Computed properties of Sr4Sn2TeSe5 (C2/m)

Sr4Sn2TeSe5 was modelled from Ca2SnTe3 (P-3m1) by replacing 83.3% of the Te by Se in an ordered pattern, then replacing Ca by Sr.

Method
Our DFT code relaxed the cell in r2SCAN, with our DFT code's soft PAW datasets, plane waves to 500 eV, Gaussian smearing of 0.1 eV. A copy was also relaxed with the hybrid HSE06 (our DFT code) and PBEsol (our DFT code).

Computing times, on virtual CPUs of a shared AMD EPYC server
Method | k-points | One run
r2SCAN (our DFT code) | 6×4×6 | 2.5 min on 2 CPUs
PBEsol (our DFT code) | 6×4×6 | 2.5 min on 1 CPU
r2SCAN (our DFT code, second run) | 6×4×6 | 92 s on 4 CPUs
r2SCANh (VASP) | 3×2×3 | not given
HSE06 (our DFT code) | 6×4×6 | 1.7 min on 12 CPUs
One run is the wall time to compute the 12-atom cell from scratch, at fixed geometry with those k-points, plus any analysis of its bands, orbitals and charges, which differs between methods.

Spin-orbit coupling is left out of the properties listed below, though the crystal holds Te.

Structure
The crystal is monoclinic (C2/m). Its primitive cell in POSCAR format:
Sr4Sn2TeSe5
1.0
-4.4455 0 0
0 7.7578 -0.006
2.2227 -3.8705 -10.8477
Sr Sn Se Te
4 2 5 1
Direct
0.8414 0.1652 0.6828
0.3352 0.6777 0.6704
0.1648 0.8223 0.3296
0.6586 0.3348 0.3172
0.996 0.9812 0.9921
0.504 0.5188 0.0079
0.75 0.75 0.5
0.5803 0.904 0.1607
0.0786 0.4228 0.1571
0.4214 0.0772 0.8429
0.9197 0.596 0.8393
0.25 0.25 0.5

Properties
Property | Method and value
Band gap (eV) | r2SCAN gives 1.58, HSE06 gives 1.85, PBEsol gives 1.13
Formation energy (eV/atom) | r2SCAN gives −1.619, HSE06 gives −1.543, PBEsol gives −1.431
Volume per atom (Å³) | r2SCAN gives 31.18, HSE06 gives 31.10, PBEsol gives 29.90
Harmonic-mean electron mass (m_e) | r2SCAN gives 0.284, HSE06 gives 0.269, PBEsol gives 0.231

In r2SCAN the gap is direct; the conduction edge is mainly Sn p. AK13 in the program VASP disagrees on the harmonic-mean electron mass, giving 0.540 m_e.

Stability
At 0 K, r2SCAN finds a vibration that is very soft or unstable.